Relaxed structures: Mg3ZnO4

The crystal structure of Mg3ZnO4 was changed from P3m1 to P4/mmm, Cmmm, Pm-3m or R-3m. The composition was held, and the atoms and the lattice relaxed within each structure's symmetry.

Mg3ZnO4 (P3m1), relaxed in LDA (CP2K):
{"group": "P3m1", "cell": {"a": 3.232, "c": 10.361}, "sites": [["Mg", "1a", 0, 0, 0.2778], ["Mg", "1b", "1/3", "2/3", 0.0286], ["Mg", "1c", "2/3", "1/3", 0.5301], ["O", "1a", 0, 0, 0.469], ["O", "1a", 0, 0, 0.9721], ["O", "1b", "1/3", "2/3", 0.2182], ["O", "1c", "2/3", "1/3", 0.7214], ["Zn", "1a", 0, 0, 0.7828]]}

Mg3ZnO4 (P4/mmm), relaxed in PBE (VASP):
{"group": "P4/mmm", "cell": {"a": 3.022, "c": 8.538}, "sites": [["Mg", "1b", 0, 0, 0.5], ["Mg", "2h", 0.5, 0.5, 0.2498], ["O", "1c", 0.5, 0.5, 0], ["O", "1d", 0.5, 0.5, 0.5], ["O", "2g", 0, 0, 0.2533], ["Zn", "1a", 0, 0, 0]]}

Mg3ZnO4 (P4/mmm), relaxed in LDA (CP2K):
{"group": "P4/mmm", "cell": {"a": 2.975, "c": 8.419}, "sites": [["Mg", "1b", 0, 0, 0.5], ["Mg", "2h", 0.5, 0.5, 0.2489], ["O", "1c", 0.5, 0.5, 0], ["O", "1d", 0.5, 0.5, 0.5], ["O", "2g", 0, 0, 0.2521], ["Zn", "1a", 0, 0, 0]]}

Mg3ZnO4 (Cmmm), relaxed in PBE (VASP):
{"group": "Cmmm", "cell": {"a": 6.035, "b": 8.539, "c": 3.023}, "sites": [["Mg", "2b", 0, 0.5, 0], ["Mg", "4f", 0.25, 0.25, 0.5], ["O", "4h", 0.244, 0.5, 0.5], ["O", "4i", 0, 0.2533, 0], ["Zn", "2a", 0, 0, 0]]}

Mg3ZnO4 (Cmmm), relaxed in LDA (CP2K):
{"group": "Cmmm", "cell": {"a": 5.942, "b": 8.419, "c": 2.977}, "sites": [["Mg", "2b", 0, 0.5, 0], ["Mg", "4f", 0.25, 0.25, 0.5], ["O", "4h", 0.2461, 0.5, 0.5], ["O", "4i", 0, 0.2526, 0], ["Zn", "2a", 0, 0, 0]]}

Mg3ZnO4 (Pm-3m), relaxed in PBE (VASP):
{"group": "Pm-3m", "cell": {"a": 4.273}, "sites": [["Mg", "3c", 0, 0.5, 0.5], ["O", "1b", 0.5, 0.5, 0.5], ["O", "3d", 0, 0, 0.5], ["Zn", "1a", 0, 0, 0]]}

Mg3ZnO4 (Pm-3m), relaxed in LDA (CP2K):
{"group": "Pm-3m", "cell": {"a": 4.211}, "sites": [["Mg", "3c", 0, 0.5, 0.5], ["O", "1b", 0.5, 0.5, 0.5], ["O", "3d", 0, 0, 0.5], ["Zn", "1a", 0, 0, 0]]}

Mg3ZnO4 (R-3m), relaxed in PBE (VASP):
{"group": "R-3m", "cell": {"a": 3.022, "c": 29.548}, "sites": [["Mg", "3b", 0, 0, 0.5], ["Mg", "6c", 0, 0, 0.2495], ["O", "6c", 0, 0, 0.1253], ["O", "6c", 0, 0, 0.3768], ["Zn", "3a", 0, 0, 0]]}
